Ru2PtNiAl4 (P4/mmm)

Ru2PtNiAl4 was modelled from Co2PtNiAl4 (P4/mmm; itself made from CoNiAl2 by substitution) by replacing Co by Ru.

Structure relaxed by PBEsol in the program VASP. Relaxed separately: the machine-learned potential MACE-MPA-0.

Computing times, on virtual CPUs of a shared server
Method | k-points | One run
PBEsol (VASP) | 14×14×3 | 2.8 min on 1 CPU
revTPSS (VASP) | 14×14×3 | 3.8 min on 4 CPUs
MACE-MPA-0 | n/a | under 1 s on 1 CPU
One run is the wall time to compute the 8-atom cell from scratch, at fixed geometry with those k-points, plus any analysis of its bands, orbitals and charges, which differs between methods.

The density of states is a broadened average over interpolated bands, and can be 20% or more from the value at the Fermi level itself. The properties listed below are for a state with no moment on Ni.

The crystal is tetragonal (P4/mmm). Its primitive cell in extended XYZ format, in Å:
8
Lattice="3.0087 0 0 0 3.0087 0 0 0 11.5585" pbc="T T T"
Al 0 0 1.399
Al 0 0 10.159
Al 0 0 7.367
Al 0 0 4.192
Ru 1.504 1.504 8.754
Ru 1.504 1.504 2.805
Ni 1.504 1.504 0
Pt 1.504 1.504 5.779

At 0 K, MACE-MPA-0 finds no imaginary vibration in a supercell of 32 atoms.

Method | Formation energy (eV/atom) | Volume per atom (Å³) | Bulk modulus (GPa) | Density of states at E_F (states/eV per atom)
PBEsol | −0.799 | 13.08 | n/a | 0.28
MACE-MPA-0 | −0.799 | 13.43 | 198 | n/a

It has no band gap in PBEsol, and the states at the Fermi level are mainly Ru d and Ni d.